Relaxed structures: TaSi

In TaSi, every Si atom was replaced by Al or Sn. Each began in the structure of TaSi, and the atoms and the lattice relaxed within its symmetry.

TaSi (P213), relaxed in LDA (Quantum ESPRESSO):
{"group": "P2_13", "cell": {"a": 4.964}, "sites": [["Si", "4a", 0.0969, 0.5969, 0.9031], ["Ta", "4a", 0.1099, 0.1099, 0.1099]]}

TaSi (P213), relaxed in rMS-RPBEl (VASP):
{"group": "P2_13", "cell": {"a": 5.013}, "sites": [["Si", "4a", 0.097, 0.597, 0.903], ["Ta", "4a", 0.11, 0.11, 0.11]]}

TaSi (P213), relaxed in LAK (VASP):
{"group": "P2_13", "cell": {"a": 5.053}, "sites": [["Si", "4a", 0.0968, 0.5968, 0.9032], ["Ta", "4a", 0.1105, 0.1105, 0.1105]]}

TaSi (P213), relaxed in HSE06 (VASP):
{"group": "P2_13", "cell": {"a": 5.003}, "sites": [["Si", "4a", 0.0973, 0.5973, 0.9027], ["Ta", "4a", 0.1105, 0.1105, 0.1105]]}

TaAl (P213), unstable to distortion according to a learned potential, relaxed in r2SCAN (VASP):
{"group": "P2_13", "cell": {"a": 5.155}, "sites": [["Al", "4a", 0.0965, 0.5965, 0.9035], ["Ta", "4a", 0.103, 0.103, 0.103]]}

TaAl (P213), unstable to distortion according to a learned potential, relaxed in PBEsol (VASP):
{"group": "P2_13", "cell": {"a": 5.135}, "sites": [["Al", "4a", 0.0966, 0.5966, 0.9034], ["Ta", "4a", 0.1028, 0.1028, 0.1028]]}

TaAl (P213), unstable to distortion according to a learned potential, relaxed in LDA (Quantum ESPRESSO):
{"group": "P2_13", "cell": {"a": 5.091}, "sites": [["Al", "4a", 0.0965, 0.5965, 0.9035], ["Ta", "4a", 0.1026, 0.1026, 0.1026]]}

TaAl (P213), unstable to distortion according to a learned potential, relaxed in rMS-RPBEl (VASP):
{"group": "P2_13", "cell": {"a": 5.158}, "sites": [["Al", "4a", 0.0967, 0.5967, 0.9033], ["Ta", "4a", 0.1029, 0.1029, 0.1029]]}

TaAl (P213), unstable to distortion according to a learned potential, relaxed in LAK (VASP):
{"group": "P2_13", "cell": {"a": 5.201}, "sites": [["Al", "4a", 0.0964, 0.5964, 0.9036], ["Ta", "4a", 0.1032, 0.1032, 0.1032]]}

TaAl (P213), unstable to distortion according to a learned potential, relaxed in HSE06 (VASP):
{"group": "P2_13", "cell": {"a": 5.149}, "sites": [["Al", "4a", 0.0963, 0.5963, 0.9037], ["Ta", "4a", 0.1037, 0.1037, 0.1037]]}

TaSn (P213), relaxed in LDA (Quantum ESPRESSO):
{"group": "P2_13", "cell": {"a": 5.346}, "sites": [["Sn", "4a", 0.0965, 0.5965, 0.9035], ["Ta", "4a", 0.1096, 0.1096, 0.1096]]}

TaSn (P213), relaxed in rMS-RPBEl (VASP):
{"group": "P2_13", "cell": {"a": 5.404}, "sites": [["Sn", "4a", 0.0967, 0.5967, 0.9033], ["Ta", "4a", 0.1098, 0.1098, 0.1098]]}

TaSn (P213), relaxed in LAK (VASP):
{"group": "P2_13", "cell": {"a": 5.489}, "sites": [["Sn", "4a", 0.097, 0.597, 0.903], ["Ta", "4a", 0.1107, 0.1107, 0.1107]]}

TaSn (P213), relaxed in HSE06 (VASP):
{"group": "P2_13", "cell": {"a": 5.402}, "sites": [["Sn", "4a", 0.0969, 0.5969, 0.9031], ["Ta", "4a", 0.1105, 0.1105, 0.1105]]}

TaAl (P213), held on the lattice of TaSi, relaxed in r2SCAN (VASP):
{"group": "P2_13", "cell": {"a": 5.019}, "sites": [["Al", "4a", 0.0965, 0.5965, 0.9035], ["Ta", "4a", 0.1013, 0.1013, 0.1013]]}

TaAl (P213), held on the lattice of TaSi, relaxed in PBEsol (VASP):
{"group": "P2_13", "cell": {"a": 4.997}, "sites": [["Al", "4a", 0.0966, 0.5966, 0.9034], ["Ta", "4a", 0.1012, 0.1012, 0.1012]]}

TaAl (P213), held on the lattice of TaSi, relaxed in LDA (Quantum ESPRESSO):
{"group": "P2_13", "cell": {"a": 4.964}, "sites": [["Al", "4a", 0.0965, 0.5965, 0.9035], ["Ta", "4a", 0.1011, 0.1011, 0.1011]]}

TaAl (P213), held on the lattice of TaSi, relaxed in rMS-RPBEl (VASP):
{"group": "P2_13", "cell": {"a": 5.013}, "sites": [["Al", "4a", 0.0967, 0.5967, 0.9033], ["Ta", "4a", 0.1013, 0.1013, 0.1013]]}

TaAl (P213), held on the lattice of TaSi, relaxed in LAK (VASP):
{"group": "P2_13", "cell": {"a": 5.053}, "sites": [["Al", "4a", 0.0965, 0.5965, 0.9035], ["Ta", "4a", 0.1015, 0.1015, 0.1015]]}

TaAl (P213), held on the lattice of TaSi, relaxed in HSE06 (VASP):
{"group": "P2_13", "cell": {"a": 5.003}, "sites": [["Al", "4a", 0.0964, 0.5964, 0.9036], ["Ta", "4a", 0.102, 0.102, 0.102]]}
